Relaxed structures: Na2TlInBr4

A uniaxial stress strained Na2TlInBr4 along [100]. Positive strain is tensile. Indices refer to the conventional cell of the ordered crystal (P2/m). On the hexagonal axes of the simpler crystal in which In and Tl aren't told apart, [100] is of the type <10-10>. The atoms and the rest of the lattice relaxed, so that the only stress is the imposed one.

Na2TlInBr4 (P2/m), relaxed in LDA (VASP):
{"group": "P2/m", "cell": {"a": 7.336, "b": 4.236, "c": 7.72, "beta": 108.46}, "sites": [["Br", "2m", 0.262, 0, 0.7825], ["Br", "2n", 0.2404, 0.5, 0.2179], ["In", "1g", 0.5, 0, 0.5], ["Na", "1a", 0, 0, 0], ["Na", "1e", 0.5, 0.5, 0], ["Tl", "1f", 0, 0.5, 0.5]]}

Na2TlInBr4 (P2/m), relaxed in N12 (VASP):
{"group": "P2/m", "cell": {"a": 7.613, "b": 4.41, "c": 7.9, "beta": 108.77}, "sites": [["Br", "2m", 0.261, 0, 0.7816], ["Br", "2n", 0.2419, 0.5, 0.2189], ["In", "1g", 0.5, 0, 0.5], ["Na", "1a", 0, 0, 0], ["Na", "1e", 0.5, 0.5, 0], ["Tl", "1f", 0, 0.5, 0.5]]}

Na2TlInBr4 (P2/m), -3% uniaxial strain along [100], relaxed in HSE06 (our DFT code):
{"group": "P2/m", "cell": {"a": 7.46, "b": 4.482, "c": 8.07, "beta": 108.8}, "sites": [["Br", "2m", 0.2603, 0, 0.7826], ["Br", "2n", 0.2423, 0.5, 0.218], ["In", "1g", 0.5, 0, 0.5], ["Na", "1a", 0, 0, 0], ["Na", "1e", 0.5, 0.5, 0], ["Tl", "1f", 0, 0.5, 0.5]]}

Na2TlInBr4 (P2/m), -3% uniaxial strain along [100], relaxed in PBEsol (our DFT code):
{"group": "P2/m", "cell": {"a": 7.303, "b": 4.389, "c": 7.938, "beta": 108.91}, "sites": [["Br", "2m", 0.2603, 0, 0.7802], ["Br", "2n", 0.2427, 0.5, 0.2205], ["In", "1g", 0.5, 0, 0.5], ["Na", "1a", 0, 0, 0], ["Na", "1e", 0.5, 0.5, 0], ["Tl", "1f", 0, 0.5, 0.5]]}

Na2TlInBr4 (P2/m), -3% uniaxial strain along [100], relaxed in r2SCAN (our DFT code):
{"group": "P2/m", "cell": {"a": 7.34, "b": 4.413, "c": 8.085, "beta": 108.64}, "sites": [["Br", "2m", 0.261, 0, 0.7837], ["Br", "2n", 0.2416, 0.5, 0.2168], ["In", "1g", 0.5, 0, 0.5], ["Na", "1a", 0, 0, 0], ["Na", "1e", 0.5, 0.5, 0], ["Tl", "1f", 0, 0.5, 0.5]]}

Na2TlInBr4 (P2/m), -3% uniaxial strain along [100], relaxed in N12 (VASP):
{"group": "P2/m", "cell": {"a": 7.384, "b": 4.454, "c": 7.986, "beta": 108.91}, "sites": [["Br", "2m", 0.2598, 0, 0.7817], ["Br", "2n", 0.2429, 0.5, 0.2189], ["In", "1g", 0.5, 0, 0.5], ["Na", "1a", 0, 0, 0], ["Na", "1e", 0.5, 0.5, 0], ["Tl", "1f", 0, 0.5, 0.5]]}

Na2TlInBr4 (P2/m), -3% uniaxial strain along [100], relaxed in LDA (SIESTA):
{"group": "P2/m", "cell": {"a": 7.156, "b": 4.304, "c": 7.813, "beta": 108.98}, "sites": [["Br", "2m", 0.2615, 0, 0.7831], ["Br", "2n", 0.2411, 0.5, 0.2175], ["In", "1g", 0.5, 0, 0.5], ["Na", "1a", 0, 0, 0], ["Na", "1e", 0.5, 0.5, 0], ["Tl", "1f", 0, 0.5, 0.5]]}

Na2TlInBr4 (P2/m), -1.5% uniaxial strain along [100], relaxed in HSE06 (our DFT code):
{"group": "P2/m", "cell": {"a": 7.575, "b": 4.46, "c": 8.028, "beta": 108.72}, "sites": [["Br", "2m", 0.2611, 0, 0.7826], ["Br", "2n", 0.2414, 0.5, 0.2179], ["In", "1g", 0.5, 0, 0.5], ["Na", "1a", 0, 0, 0], ["Na", "1e", 0.5, 0.5, 0], ["Tl", "1f", 0, 0.5, 0.5]]}

Na2TlInBr4 (P2/m), -1.5% uniaxial strain along [100], relaxed in PBEsol (our DFT code):
{"group": "P2/m", "cell": {"a": 7.416, "b": 4.367, "c": 7.888, "beta": 108.75}, "sites": [["Br", "2m", 0.2608, 0, 0.7802], ["Br", "2n", 0.242, 0.5, 0.2204], ["In", "1g", 0.5, 0, 0.5], ["Na", "1a", 0, 0, 0], ["Na", "1e", 0.5, 0.5, 0], ["Tl", "1f", 0, 0.5, 0.5]]}

Na2TlInBr4 (P2/m), -1.5% uniaxial strain along [100], relaxed in r2SCAN (our DFT code):
{"group": "P2/m", "cell": {"a": 7.453, "b": 4.39, "c": 8.04, "beta": 108.48}, "sites": [["Br", "2m", 0.2617, 0, 0.7837], ["Br", "2n", 0.2408, 0.5, 0.2166], ["In", "1g", 0.5, 0, 0.5], ["Na", "1a", 0, 0, 0], ["Na", "1e", 0.5, 0.5, 0], ["Tl", "1f", 0, 0.5, 0.5]]}

Na2TlInBr4 (P2/m), -1.5% uniaxial strain along [100], relaxed in N12 (VASP):
{"group": "P2/m", "cell": {"a": 7.498, "b": 4.431, "c": 7.942, "beta": 108.81}, "sites": [["Br", "2m", 0.2601, 0, 0.7816], ["Br", "2n", 0.2425, 0.5, 0.2189], ["In", "1g", 0.5, 0, 0.5], ["Na", "1a", 0, 0, 0], ["Na", "1e", 0.5, 0.5, 0], ["Tl", "1f", 0, 0.5, 0.5]]}

Na2TlInBr4 (P2/m), -1.5% uniaxial strain along [100], relaxed in LDA (SIESTA):
{"group": "P2/m", "cell": {"a": 7.266, "b": 4.281, "c": 7.76, "beta": 108.77}, "sites": [["Br", "2m", 0.2618, 0, 0.7832], ["Br", "2n", 0.2406, 0.5, 0.2173], ["In", "1g", 0.5, 0, 0.5], ["Na", "1a", 0, 0, 0], ["Na", "1e", 0.5, 0.5, 0], ["Tl", "1f", 0, 0.5, 0.5]]}

Na2TlInBr4 (P2/m), +1.5% uniaxial strain along [100], relaxed in HSE06 (our DFT code):
{"group": "P2/m", "cell": {"a": 7.806, "b": 4.422, "c": 7.949, "beta": 108.79}, "sites": [["Br", "2m", 0.263, 0, 0.7823], ["Br", "2n", 0.2393, 0.5, 0.218], ["In", "1g", 0.5, 0, 0.5], ["Na", "1a", 0, 0, 0], ["Na", "1e", 0.5, 0.5, 0], ["Tl", "1f", 0, 0.5, 0.5]]}

Na2TlInBr4 (P2/m), +1.5% uniaxial strain along [100], relaxed in PBEsol (our DFT code):
{"group": "P2/m", "cell": {"a": 7.641, "b": 4.329, "c": 7.792, "beta": 108.64}, "sites": [["Br", "2m", 0.2619, 0, 0.78], ["Br", "2n", 0.2406, 0.5, 0.2204], ["In", "1g", 0.5, 0, 0.5], ["Na", "1a", 0, 0, 0], ["Na", "1e", 0.5, 0.5, 0], ["Tl", "1f", 0, 0.5, 0.5]]}

Na2TlInBr4 (P2/m), +1.5% uniaxial strain along [100], relaxed in r2SCAN (our DFT code):
{"group": "P2/m", "cell": {"a": 7.68, "b": 4.351, "c": 7.951, "beta": 108.37}, "sites": [["Br", "2m", 0.2631, 0, 0.7835], ["Br", "2n", 0.2391, 0.5, 0.2167], ["In", "1g", 0.5, 0, 0.5], ["Na", "1a", 0, 0, 0], ["Na", "1e", 0.5, 0.5, 0], ["Tl", "1f", 0, 0.5, 0.5]]}

Na2TlInBr4 (P2/m), +1.5% uniaxial strain along [100], relaxed in N12 (VASP):
{"group": "P2/m", "cell": {"a": 7.726, "b": 4.389, "c": 7.862, "beta": 108.79}, "sites": [["Br", "2m", 0.2624, 0, 0.7816], ["Br", "2n", 0.2407, 0.5, 0.2189], ["In", "1g", 0.5, 0, 0.5], ["Na", "1a", 0, 0, 0], ["Na", "1e", 0.5, 0.5, 0], ["Tl", "1f", 0, 0.5, 0.5]]}

Na2TlInBr4 (P2/m), +1.5% uniaxial strain along [100], relaxed in LDA (SIESTA):
{"group": "P2/m", "cell": {"a": 7.487, "b": 4.242, "c": 7.654, "beta": 108.52}, "sites": [["Br", "2m", 0.2626, 0, 0.7832], ["Br", "2n", 0.2396, 0.5, 0.2171], ["In", "1g", 0.5, 0, 0.5], ["Na", "1a", 0, 0, 0], ["Na", "1e", 0.5, 0.5, 0], ["Tl", "1f", 0, 0.5, 0.5]]}

Na2TlInBr4 (P2/m), +3% uniaxial strain along [100], relaxed in HSE06 (our DFT code):
{"group": "P2/m", "cell": {"a": 7.914, "b": 4.406, "c": 7.921, "beta": 108.95}, "sites": [["Br", "2m", 0.218, 0, 0.7359], ["Br", "2n", 0.2181, 0.5, 0.2381], ["In", "1g", 0.5, 0, 0.5], ["Na", "1a", 0, 0, 0], ["Na", "1f", 0, 0.5, 0.5], ["Tl", "1e", 0.5, 0.5, 0]]}

Na2TlInBr4 (P2/m), +3% uniaxial strain along [100], relaxed in PBEsol (our DFT code):
{"group": "P2/m", "cell": {"a": 7.744, "b": 4.313, "c": 7.755, "beta": 108.68}, "sites": [["Br", "2m", 0.2202, 0, 0.7374], ["Br", "2n", 0.2205, 0.5, 0.2398], ["In", "1g", 0.5, 0, 0.5], ["Na", "1a", 0, 0, 0], ["Na", "1f", 0, 0.5, 0.5], ["Tl", "1e", 0.5, 0.5, 0]]}

Na2TlInBr4 (P2/m), +3% uniaxial strain along [100], relaxed in r2SCAN (our DFT code):
{"group": "P2/m", "cell": {"a": 7.793, "b": 4.335, "c": 7.908, "beta": 108.42}, "sites": [["Br", "2m", 0.2639, 0, 0.7833], ["Br", "2n", 0.2381, 0.5, 0.2168], ["In", "1g", 0.5, 0, 0.5], ["Na", "1a", 0, 0, 0], ["Na", "1e", 0.5, 0.5, 0], ["Tl", "1f", 0, 0.5, 0.5]]}

Na2TlInBr4 (P2/m), +3% uniaxial strain along [100], relaxed in LDA (VASP):
{"group": "P2/m", "cell": {"a": 7.557, "b": 4.201, "c": 7.615, "beta": 108.35}, "sites": [["Br", "2m", 0.2629, 0, 0.7823], ["Br", "2n", 0.2392, 0.5, 0.218], ["In", "1g", 0.5, 0, 0.5], ["Na", "1a", 0, 0, 0], ["Na", "1e", 0.5, 0.5, 0], ["Tl", "1f", 0, 0.5, 0.5]]}

Na2TlInBr4 (P2/m), +3% uniaxial strain along [100], relaxed in N12 (VASP):
{"group": "P2/m", "cell": {"a": 7.827, "b": 4.368, "c": 7.841, "beta": 108.95}, "sites": [["Br", "2m", 0.2184, 0, 0.7357], ["Br", "2n", 0.2188, 0.5, 0.2387], ["In", "1g", 0.5, 0, 0.5], ["Na", "1a", 0, 0, 0], ["Na", "1f", 0, 0.5, 0.5], ["Tl", "1e", 0.5, 0.5, 0]]}

Na2TlInBr4 (P2/m), +3% uniaxial strain along [100], other dimensions held, relaxed in HSE06 (our DFT code):
{"group": "P2/m", "cell": {"a": 7.921, "b": 4.44, "c": 8.012, "beta": 109.24}, "sites": [["Br", "2m", 0.2638, 0, 0.7814], ["Br", "2n", 0.2384, 0.5, 0.2189], ["In", "1g", 0.5, 0, 0.5], ["Na", "1a", 0, 0, 0], ["Na", "1e", 0.5, 0.5, 0], ["Tl", "1f", 0, 0.5, 0.5]]}

Na2TlInBr4 (P2/m), +3% uniaxial strain along [100], other dimensions held, relaxed in PBEsol (our DFT code):
{"group": "P2/m", "cell": {"a": 7.754, "b": 4.347, "c": 7.864, "beta": 109.19}, "sites": [["Br", "2m", 0.2625, 0, 0.779], ["Br", "2n", 0.2399, 0.5, 0.2216], ["In", "1g", 0.5, 0, 0.5], ["Na", "1a", 0, 0, 0], ["Na", "1e", 0.5, 0.5, 0], ["Tl", "1f", 0, 0.5, 0.5]]}

Na2TlInBr4 (P2/m), +3% uniaxial strain along [100], other dimensions held, relaxed in r2SCAN (our DFT code):
{"group": "P2/m", "cell": {"a": 7.793, "b": 4.369, "c": 8.019, "beta": 108.9}, "sites": [["Br", "2m", 0.2636, 0, 0.7827], ["Br", "2n", 0.2385, 0.5, 0.2177], ["In", "1g", 0.5, 0, 0.5], ["Na", "1a", 0, 0, 0], ["Na", "1e", 0.5, 0.5, 0], ["Tl", "1f", 0, 0.5, 0.5]]}

Na2TlInBr4 (P2/m), +3% uniaxial strain along [100], other dimensions held, relaxed in N12 (VASP):
{"group": "P2/m", "cell": {"a": 7.841, "b": 4.41, "c": 7.925, "beta": 109.29}, "sites": [["Br", "2m", 0.2639, 0, 0.7809], ["Br", "2n", 0.2391, 0.5, 0.2196], ["In", "1g", 0.5, 0, 0.5], ["Na", "1a", 0, 0, 0], ["Na", "1e", 0.5, 0.5, 0], ["Tl", "1f", 0, 0.5, 0.5]]}

Na2TlInBr4 (P2/m), +3% uniaxial strain along [100], other dimensions held, relaxed in LDA (SIESTA):
{"group": "P2/m", "cell": {"a": 7.598, "b": 4.261, "c": 7.729, "beta": 109.11}, "sites": [["Br", "2m", 0.2629, 0, 0.7822], ["Br", "2n", 0.2391, 0.5, 0.2183], ["In", "1g", 0.5, 0, 0.5], ["Na", "1a", 0, 0, 0], ["Na", "1e", 0.5, 0.5, 0], ["Tl", "1f", 0, 0.5, 0.5]]}
